Relaxed structures: CH7N7O4

Biaxial strain was applied to CH7N7O4 in the (001) plane. Positive strain is tensile. The atoms and the rest of the lattice relaxed, so that the only stress is the imposed one.

CH7N7O4 (Pc), relaxed in r2SCAN+D3(BJ):
{"group": "Pc", "cell": {"a": 3.389, "b": 7.294, "c": 13.775, "beta": 94.5}, "sites": [["C", "2a", 0.3478, 0.4694, 0.1986], ["H", "2a", 0.0921, 0.2159, 0.2023], ["H", "2a", 0.1621, 0.4183, 0.3343], ["H", "2a", 0.3854, 0.1464, 0.0536], ["H", "2a", 0.4058, 0.3746, 0.8203], ["H", "2a", 0.5473, 0.4383, 0.5732], ["H", "2a", 0.6058, 0.2863, 0.671], ["H", "2a", 0.9971, 0.2772, 0.0264], ["N", "2a", 0.2402, 0.305, 0.1617], ["N", "2a", 0.2713, 0.2733, 0.0622], ["N", "2a", 0.2951, 0.4929, 0.791], ["N", "2a", 0.5073, 0.4078, 0.6431], ["N", "2a", 0.7859, 0.0354, 0.8233], ["N", "2a", 0.8144, 0.1899, 0.4445], ["N", "2a", 0.8959, 0.1364, 0.3522], ["O", "2a", 0.6346, 0.1506, 0.8741], ["O", "2a", 0.6664, 0.0951, 0.5051], ["O", "2a", 0.8563, 0.0646, 0.7374], ["O", "2a", 0.9115, 0.3521, 0.4593]]}

CH7N7O4 (Pc), relaxed in r2SCAN+D4:
{"group": "Pc", "cell": {"a": 3.398, "b": 7.293, "c": 13.804, "beta": 94.36}, "sites": [["C", "2a", 0.3479, 0.4697, 0.1986], ["H", "2a", 0.0925, 0.2164, 0.2022], ["H", "2a", 0.162, 0.4183, 0.3339], ["H", "2a", 0.386, 0.147, 0.0537], ["H", "2a", 0.405, 0.3745, 0.8201], ["H", "2a", 0.5478, 0.4377, 0.5735], ["H", "2a", 0.6057, 0.286, 0.6712], ["H", "2a", 0.9992, 0.278, 0.0268], ["N", "2a", 0.2407, 0.3054, 0.1617], ["N", "2a", 0.2723, 0.2739, 0.0625], ["N", "2a", 0.2946, 0.4927, 0.7908], ["N", "2a", 0.5076, 0.4073, 0.6433], ["N", "2a", 0.785, 0.035, 0.8233], ["N", "2a", 0.8141, 0.1899, 0.4443], ["N", "2a", 0.8952, 0.1367, 0.3522], ["O", "2a", 0.6333, 0.1502, 0.8739], ["O", "2a", 0.6664, 0.095, 0.5049], ["O", "2a", 0.8556, 0.064, 0.7375], ["O", "2a", 0.9114, 0.3521, 0.4592]]}

CH7N7O4 (Pc), +1.2% biaxial strain in the (001) plane, relaxed in r2SCAN+D3(BJ):
{"group": "Pc", "cell": {"a": 3.429, "b": 7.368, "c": 13.619, "beta": 94.45}, "sites": [["C", "2a", 0.3492, 0.4694, 0.1994], ["H", "2a", 0.0935, 0.2196, 0.2038], ["H", "2a", 0.1632, 0.4205, 0.3368], ["H", "2a", 0.3855, 0.1491, 0.0533], ["H", "2a", 0.407, 0.3753, 0.822], ["H", "2a", 0.5469, 0.44, 0.5724], ["H", "2a", 0.6058, 0.289, 0.671], ["H", "2a", 0.9991, 0.2768, 0.0258], ["N", "2a", 0.2403, 0.3069, 0.1623], ["N", "2a", 0.2705, 0.2745, 0.0618], ["N", "2a", 0.2969, 0.4925, 0.7928], ["N", "2a", 0.5101, 0.4099, 0.6433], ["N", "2a", 0.7849, 0.037, 0.8219], ["N", "2a", 0.8122, 0.1871, 0.4438], ["N", "2a", 0.8942, 0.1333, 0.3508], ["O", "2a", 0.6363, 0.1508, 0.8738], ["O", "2a", 0.659, 0.0949, 0.5046], ["O", "2a", 0.8541, 0.0666, 0.7351], ["O", "2a", 0.9135, 0.3471, 0.459]]}

CH7N7O4 (Pc), +1.2% biaxial strain in the (001) plane, relaxed in rVV10:
{"group": "Pc", "cell": {"a": 3.453, "b": 7.445, "c": 13.546, "beta": 94.56}, "sites": [["C", "2a", 0.3501, 0.4685, 0.1999], ["H", "2a", 0.093, 0.2193, 0.205], ["H", "2a", 0.1611, 0.4233, 0.3397], ["H", "2a", 0.384, 0.1477, 0.0518], ["H", "2a", 0.411, 0.3749, 0.8237], ["H", "2a", 0.5499, 0.4424, 0.571], ["H", "2a", 0.6072, 0.2904, 0.6703], ["H", "2a", 0.9942, 0.2739, 0.0246], ["N", "2a", 0.2424, 0.3055, 0.1629], ["N", "2a", 0.2682, 0.2729, 0.0604], ["N", "2a", 0.2988, 0.4922, 0.7945], ["N", "2a", 0.5119, 0.4119, 0.6428], ["N", "2a", 0.7866, 0.0414, 0.821], ["N", "2a", 0.8102, 0.1851, 0.4442], ["N", "2a", 0.8959, 0.1299, 0.3497], ["O", "2a", 0.6408, 0.1558, 0.8748], ["O", "2a", 0.6529, 0.0938, 0.5063], ["O", "2a", 0.8528, 0.0716, 0.7321], ["O", "2a", 0.9113, 0.3464, 0.459]]}

CH7N7O4 (Pc), +1.2% biaxial strain in the (001) plane, relaxed in r2SCAN+D4:
{"group": "Pc", "cell": {"a": 3.438, "b": 7.373, "c": 13.637, "beta": 94.27}, "sites": [["C", "2a", 0.3495, 0.4698, 0.1995], ["H", "2a", 0.0015, 0.2774, 0.0262], ["H", "2a", 0.094, 0.2202, 0.2039], ["H", "2a", 0.1633, 0.4208, 0.3368], ["H", "2a", 0.3866, 0.1497, 0.0536], ["H", "2a", 0.4063, 0.3751, 0.8219], ["H", "2a", 0.5474, 0.4396, 0.5726], ["H", "2a", 0.6057, 0.2889, 0.671], ["N", "2a", 0.2408, 0.3074, 0.1624], ["N", "2a", 0.2718, 0.275, 0.0621], ["N", "2a", 0.2968, 0.4923, 0.7928], ["N", "2a", 0.5108, 0.4097, 0.6434], ["N", "2a", 0.7838, 0.0367, 0.8217], ["N", "2a", 0.8115, 0.187, 0.4435], ["N", "2a", 0.8933, 0.1334, 0.3506], ["O", "2a", 0.6354, 0.1505, 0.8736], ["O", "2a", 0.6576, 0.095, 0.5043], ["O", "2a", 0.8526, 0.0662, 0.735], ["O", "2a", 0.9136, 0.3467, 0.4588]]}

CH7N7O4 (Pc), +2.4% biaxial strain in the (001) plane, relaxed in r2SCAN+D3(BJ):
{"group": "Pc", "cell": {"a": 3.47, "b": 7.455, "c": 13.445, "beta": 94.4}, "sites": [["C", "2a", 0.3497, 0.47, 0.2002], ["H", "2a", 0.0043, 0.274, 0.0252], ["H", "2a", 0.0955, 0.2239, 0.2061], ["H", "2a", 0.1641, 0.424, 0.3397], ["H", "2a", 0.3899, 0.1512, 0.0544], ["H", "2a", 0.4074, 0.375, 0.8237], ["H", "2a", 0.5465, 0.4425, 0.5713], ["H", "2a", 0.6047, 0.2919, 0.6703], ["N", "2a", 0.2395, 0.3093, 0.1633], ["N", "2a", 0.272, 0.2746, 0.0618], ["N", "2a", 0.2972, 0.491, 0.7947], ["N", "2a", 0.5121, 0.4123, 0.6431], ["N", "2a", 0.784, 0.0386, 0.8202], ["N", "2a", 0.809, 0.1847, 0.4426], ["N", "2a", 0.8923, 0.1302, 0.3489], ["O", "2a", 0.6407, 0.151, 0.8736], ["O", "2a", 0.649, 0.0957, 0.5036], ["O", "2a", 0.8497, 0.0686, 0.7323], ["O", "2a", 0.9147, 0.3421, 0.4583]]}

CH7N7O4 (Pc), +2.4% biaxial strain in the (001) plane, relaxed in rVV10:
{"group": "Pc", "cell": {"a": 3.495, "b": 7.533, "c": 13.364, "beta": 94.6}, "sites": [["C", "2a", 0.3502, 0.4694, 0.2007], ["H", "2a", 0.0948, 0.2241, 0.2079], ["H", "2a", 0.1624, 0.4275, 0.3426], ["H", "2a", 0.3889, 0.1491, 0.0538], ["H", "2a", 0.4119, 0.3738, 0.8253], ["H", "2a", 0.5492, 0.4456, 0.5697], ["H", "2a", 0.6066, 0.2934, 0.6692], ["H", "2a", 0.9997, 0.2699, 0.0241], ["N", "2a", 0.2406, 0.3081, 0.1641], ["N", "2a", 0.2697, 0.2723, 0.0608], ["N", "2a", 0.2983, 0.4896, 0.7963], ["N", "2a", 0.5135, 0.4143, 0.6423], ["N", "2a", 0.7867, 0.0435, 0.8194], ["N", "2a", 0.8062, 0.183, 0.4427], ["N", "2a", 0.8945, 0.1264, 0.3476], ["O", "2a", 0.6411, 0.0953, 0.5048], ["O", "2a", 0.647, 0.1562, 0.875], ["O", "2a", 0.8493, 0.0746, 0.7294], ["O", "2a", 0.9118, 0.3417, 0.4579]]}

CH7N7O4 (Pc), +2.4% biaxial strain in the (001) plane, relaxed in r2SCAN+D4:
{"group": "Pc", "cell": {"a": 3.479, "b": 7.46, "c": 13.463, "beta": 94.23}, "sites": [["C", "2a", 0.3501, 0.4703, 0.2003], ["H", "2a", 0.0066, 0.2747, 0.0256], ["H", "2a", 0.096, 0.2245, 0.2062], ["H", "2a", 0.1642, 0.4242, 0.3396], ["H", "2a", 0.3906, 0.1518, 0.0546], ["H", "2a", 0.4068, 0.3749, 0.8236], ["H", "2a", 0.5471, 0.4422, 0.5715], ["H", "2a", 0.6048, 0.2918, 0.6704], ["N", "2a", 0.2402, 0.3097, 0.1634], ["N", "2a", 0.2732, 0.2751, 0.0621], ["N", "2a", 0.2972, 0.4908, 0.7946], ["N", "2a", 0.5128, 0.4121, 0.6433], ["N", "2a", 0.7829, 0.0384, 0.8201], ["N", "2a", 0.8082, 0.1847, 0.4424], ["N", "2a", 0.8913, 0.1302, 0.3487], ["O", "2a", 0.6397, 0.1507, 0.8735], ["O", "2a", 0.6477, 0.0959, 0.5033], ["O", "2a", 0.8483, 0.0683, 0.7322], ["O", "2a", 0.9145, 0.3418, 0.4581]]}

CH7N7O4 (Pc), +3.6% biaxial strain in the (001) plane, relaxed in r2SCAN+D3(BJ):
{"group": "Pc", "cell": {"a": 3.511, "b": 7.542, "c": 13.275, "beta": 94.3}, "sites": [["C", "2a", 0.3501, 0.4707, 0.2011], ["H", "2a", 0.0093, 0.2727, 0.0245], ["H", "2a", 0.0977, 0.228, 0.2082], ["H", "2a", 0.1648, 0.4265, 0.3425], ["H", "2a", 0.3935, 0.1543, 0.0551], ["H", "2a", 0.4078, 0.3754, 0.8258], ["H", "2a", 0.5465, 0.4442, 0.5704], ["H", "2a", 0.6041, 0.2944, 0.67], ["N", "2a", 0.2386, 0.312, 0.1641], ["N", "2a", 0.2733, 0.2757, 0.0617], ["N", "2a", 0.2972, 0.4898, 0.7966], ["N", "2a", 0.5137, 0.414, 0.6432], ["N", "2a", 0.785, 0.0407, 0.8187], ["N", "2a", 0.8042, 0.182, 0.4414], ["N", "2a", 0.8907, 0.1267, 0.347], ["O", "2a", 0.6368, 0.096, 0.5023], ["O", "2a", 0.6476, 0.1519, 0.8736], ["O", "2a", 0.848, 0.071, 0.7296], ["O", "2a", 0.9134, 0.3369, 0.4576]]}

CH7N7O4 (Pc), +3.6% biaxial strain in the (001) plane, relaxed in rVV10:
{"group": "Pc", "cell": {"a": 3.536, "b": 7.621, "c": 13.188, "beta": 94.6}, "sites": [["C", "2a", 0.3499, 0.4703, 0.2015], ["H", "2a", 0.0059, 0.2659, 0.0236], ["H", "2a", 0.0975, 0.2282, 0.2108], ["H", "2a", 0.1631, 0.4311, 0.3453], ["H", "2a", 0.3945, 0.1508, 0.0558], ["H", "2a", 0.4123, 0.3731, 0.8271], ["H", "2a", 0.5487, 0.4486, 0.5683], ["H", "2a", 0.6059, 0.2964, 0.6682], ["N", "2a", 0.2384, 0.3108, 0.1653], ["N", "2a", 0.2716, 0.2719, 0.0613], ["N", "2a", 0.2975, 0.4873, 0.798], ["N", "2a", 0.5141, 0.4165, 0.6418], ["N", "2a", 0.7881, 0.0462, 0.818], ["N", "2a", 0.801, 0.1806, 0.4411], ["N", "2a", 0.893, 0.1226, 0.3455], ["O", "2a", 0.6285, 0.0961, 0.5031], ["O", "2a", 0.6545, 0.1573, 0.8755], ["O", "2a", 0.8481, 0.0784, 0.7269], ["O", "2a", 0.9095, 0.3369, 0.4566]]}

CH7N7O4 (Pc), +3.6% biaxial strain in the (001) plane, relaxed in r2SCAN+D4:
{"group": "Pc", "cell": {"a": 3.52, "b": 7.547, "c": 13.293, "beta": 94.14}, "sites": [["C", "2a", 0.3504, 0.471, 0.2011], ["H", "2a", 0.0117, 0.273, 0.0249], ["H", "2a", 0.0984, 0.2285, 0.2084], ["H", "2a", 0.165, 0.4268, 0.3424], ["H", "2a", 0.3945, 0.1546, 0.0554], ["H", "2a", 0.4071, 0.3752, 0.8256], ["H", "2a", 0.547, 0.4441, 0.5706], ["H", "2a", 0.6039, 0.2944, 0.67], ["N", "2a", 0.2392, 0.3123, 0.1643], ["N", "2a", 0.2747, 0.276, 0.062], ["N", "2a", 0.2973, 0.4896, 0.7965], ["N", "2a", 0.5141, 0.414, 0.6432], ["N", "2a", 0.7836, 0.0405, 0.8186], ["N", "2a", 0.8036, 0.182, 0.4412], ["N", "2a", 0.8897, 0.1268, 0.3469], ["O", "2a", 0.636, 0.0963, 0.502], ["O", "2a", 0.6463, 0.1516, 0.8736], ["O", "2a", 0.8463, 0.0709, 0.7296], ["O", "2a", 0.9134, 0.3367, 0.4574]]}

CH7N7O4 (Pc), +3.6% biaxial strain in the (001) plane, other dimensions held, relaxed in r2SCAN+D3(BJ):
{"group": "Pc", "cell": {"a": 3.512, "b": 7.542, "c": 13.799, "beta": 94.74}, "sites": [["C", "2a", 0.35, 0.4723, 0.2001], ["H", "2a", 0.0184, 0.2654, 0.0315], ["H", "2a", 0.1014, 0.2292, 0.2097], ["H", "2a", 0.1737, 0.4307, 0.3368], ["H", "2a", 0.4003, 0.148, 0.0655], ["H", "2a", 0.4056, 0.3692, 0.8189], ["H", "2a", 0.5366, 0.4455, 0.573], ["H", "2a", 0.5962, 0.2927, 0.6679], ["N", "2a", 0.2397, 0.312, 0.1663], ["N", "2a", 0.2805, 0.27, 0.0688], ["N", "2a", 0.2983, 0.4852, 0.7916], ["N", "2a", 0.51, 0.4137, 0.643], ["N", "2a", 0.7696, 0.0343, 0.8189], ["N", "2a", 0.8153, 0.1867, 0.4387], ["N", "2a", 0.8851, 0.1322, 0.3463], ["O", "2a", 0.6343, 0.1453, 0.8719], ["O", "2a", 0.6597, 0.0995, 0.4987], ["O", "2a", 0.8203, 0.0636, 0.7322], ["O", "2a", 0.9273, 0.3413, 0.4538]]}

CH7N7O4 (Pc), +3.6% biaxial strain in the (001) plane, other dimensions held, relaxed in rVV10:
{"group": "Pc", "cell": {"a": 3.537, "b": 7.621, "c": 13.737, "beta": 94.76}, "sites": [["C", "2a", 0.3517, 0.4722, 0.2006], ["H", "2a", 0.0121, 0.2634, 0.031], ["H", "2a", 0.1007, 0.2302, 0.2115], ["H", "2a", 0.1732, 0.4342, 0.3394], ["H", "2a", 0.3965, 0.1467, 0.0645], ["H", "2a", 0.4128, 0.3683, 0.8205], ["H", "2a", 0.5402, 0.4478, 0.5714], ["H", "2a", 0.599, 0.2938, 0.6667], ["N", "2a", 0.241, 0.3116, 0.1672], ["N", "2a", 0.2769, 0.2688, 0.0679], ["N", "2a", 0.3007, 0.4835, 0.7931], ["N", "2a", 0.5133, 0.4152, 0.6422], ["N", "2a", 0.7709, 0.0397, 0.8182], ["N", "2a", 0.8127, 0.1848, 0.4385], ["N", "2a", 0.8863, 0.1282, 0.3449], ["O", "2a", 0.6431, 0.1513, 0.8738], ["O", "2a", 0.652, 0.0992, 0.4998], ["O", "2a", 0.8143, 0.0698, 0.7294], ["O", "2a", 0.9249, 0.3408, 0.4531]]}

CH7N7O4 (Pc), +3.6% biaxial strain in the (001) plane, other dimensions held, relaxed in r2SCAN+D4:
{"group": "Pc", "cell": {"a": 3.522, "b": 7.547, "c": 13.82, "beta": 94.57}, "sites": [["C", "2a", 0.3505, 0.4726, 0.2002], ["H", "2a", 0.0203, 0.2662, 0.032], ["H", "2a", 0.1018, 0.2299, 0.2098], ["H", "2a", 0.1738, 0.431, 0.3367], ["H", "2a", 0.4007, 0.1486, 0.0657], ["H", "2a", 0.4051, 0.369, 0.8188], ["H", "2a", 0.5372, 0.4452, 0.5732], ["H", "2a", 0.5963, 0.2926, 0.668], ["N", "2a", 0.2404, 0.3125, 0.1665], ["N", "2a", 0.2814, 0.2706, 0.0691], ["N", "2a", 0.2984, 0.4849, 0.7916], ["N", "2a", 0.5107, 0.4135, 0.6432], ["N", "2a", 0.7684, 0.0339, 0.8187], ["N", "2a", 0.8148, 0.1867, 0.4384], ["N", "2a", 0.8841, 0.1323, 0.3461], ["O", "2a", 0.6331, 0.1448, 0.8717], ["O", "2a", 0.659, 0.0997, 0.4983], ["O", "2a", 0.8189, 0.0632, 0.7321], ["O", "2a", 0.9274, 0.341, 0.4535]]}
